Crystal record: Ag3AsS2Te2 (C2)

This crystal was built from Ag3SbS2Se2 (C2) by replacing Se by Te, then replacing Sb by As.

r2SCAN: meta-GGA DFT (our DFT code), gave the structure
HSE06: hybrid DFT (VASP), at the r2SCAN geometry
PBEsol: plane-wave DFT (our DFT code), relaxed for itself
MACE-MPA-0: machine-learned potential, relaxed for itself

Computing times, on virtual CPUs of a shared AMD EPYC server
Method | k-points | One run
r2SCAN (our DFT code) | 7×7×7 | 4 min on 1 CPU
PBEsol (our DFT code) | 7×7×7 | 2.4 min on 1 CPU
r2SCAN+SOC (our DFT code) | 7×7×7 | 5.3 min on 4 CPUs
HSE06 (VASP) | 4×4×4 | not given
HISS (our DFT code) | 7×7×7 | 1.7 min on 12 CPUs
MACE-MPA-0 | n/a | under 1 s on 1 CPU
One run is the wall time to compute the 8-atom cell from scratch, at fixed geometry with those k-points, plus any analysis of its bands, orbitals and charges, which differs between methods.

Spin-orbit coupling is left out of the properties listed below, though the crystal holds Te. The formation energy's elemental references include the S8 molecule.

data_Ag3AsS2Te2
_symmetry_space_group_name_H-M 'C2'
_symmetry_Int_Tables_number 5
_cell_length_a 12.668
_cell_length_b 5.874
_cell_length_c 6.26
_cell_angle_alpha 90
_cell_angle_beta 117.94
_cell_angle_gamma 90
loop_
_atom_site_label
_atom_site_fract_x
_atom_site_fract_y
_atom_site_fract_z
S1 0.1037 0.7639 0.3605
Te1 0.1484 0.2824 0.8342
Ag1 0 0.0852 0
Ag2 0.218 0.4438 0.2887
As1 0 0.5649 0.5

Property | r2SCAN | HSE06 | PBEsol | MACE-MPA-0
Band gap (eV) | 0.56 | 1.01 | 0.31 | n/a
Formation energy (eV/atom) | −0.079 | n/a | −0.011 | −0.049
Volume per atom (Å³) | 25.72 | n/a | 24.18 | 27.38
Bulk modulus (GPa) | n/a | n/a | n/a | 33
Harmonic-mean electron mass (m_e) | 0.200 | n/a | n/a | n/a
Highest TO phonon at Γ (cm⁻¹) | 347 | n/a | 329 | 313

The hybrid HISS in our DFT code disagrees on the band gap, giving 1.38 eV.

At 0 K, r2SCAN finds no imaginary vibration at the zone centre.